Relaxed structures: Pd2Ni5

Films of Pd2Ni5 with (100) faces were cut to different thicknesses. Each has the bulk's composition, and bare surfaces. Indices refer to the conventional cell of the ordered crystal (C2/m). On the cubic axes of the simpler crystal in which Ni and Pd aren't told apart, (100) is of the type {310}. The in-plane lattice was held at the bulk's, and all atoms relaxed.

Pd2Ni5 (C2/m), spin-polarized, relaxed in PBEsol (VASP):
{"group": "C2/m", "cell": {"a": 8.071, "b": 3.577, "c": 5.722, "beta": 98.18}, "sites": [["Ni", "2a", 0, 0, 0], ["Ni", "4i", 0.1468, 0, 0.427], ["Ni", "4i", 0.2142, 0.5, 0.1436], ["Pd", "4i", 0.0724, 0.5, 0.7208]]}

The (100) surface of Pd2Ni5 (C2/m), 4.0 Å film, spin-polarized, relaxed in PBEsol (VASP):
7
Lattice="3.5769 0 0 0 5.7219 0 0 0 16.4221" pbc="T T F"
Ni 0 4.439 6.804
Pd 0 1.199 7.331
Ni 1.788 2.994 7.27
Ni 1.788 5.148 8.211
Pd 0 3.375 9.091
Ni 1.788 1.58 9.152
Ni 0 0.135 9.618

The (100) surface of Pd2Ni5 (C2/m), 8.0 Å film, spin-polarized, relaxed in PBEsol (VASP):
14
Lattice="3.5769 0 0 0 5.7219 0 0 0 20.4168" pbc="T T F"
Ni 0 4.522 6.693
Ni 1.788 2.981 7.154
Pd 0 1.157 7.497
Ni 1.788 5.176 8.243
Pd 0 3.443 8.863
Ni 1.788 1.684 9.332
Ni 0 0.036 9.856
Ni 1.788 3.964 10.561
Ni 0 2.316 11.085
Pd 1.788 0.557 11.554
Ni 0 4.546 12.174
Pd 1.788 2.843 12.92
Ni 0 1.019 13.263
Ni 1.788 5.2 13.724

The (100) surface of Pd2Ni5 (C2/m), 12.0 Å film, spin-polarized, relaxed in PBEsol (VASP):
21
Lattice="3.5769 0 0 0 5.7219 0 0 0 24.4115" pbc="T T F"
Ni 0 4.518 6.679
Ni 1.788 2.972 7.154
Pd 0 1.151 7.506
Ni 1.788 5.181 8.226
Pd 0 3.446 8.847
Ni 1.788 1.673 9.346
Ni 0 0.027 9.882
Ni 1.788 3.998 10.515
Ni 0 2.29 11.042
Pd 1.788 0.537 11.613
Ni 0 4.574 12.206
Pd 1.788 2.89 12.798
Ni 0 1.136 13.369
Ni 1.788 5.15 13.897
Ni 0 3.399 14.53
Ni 1.788 1.753 15.065
Pd 0 5.702 15.564
Ni 1.788 3.968 16.186
Pd 0 2.275 16.906
Ni 1.788 0.454 17.257
Ni 0 4.63 17.732
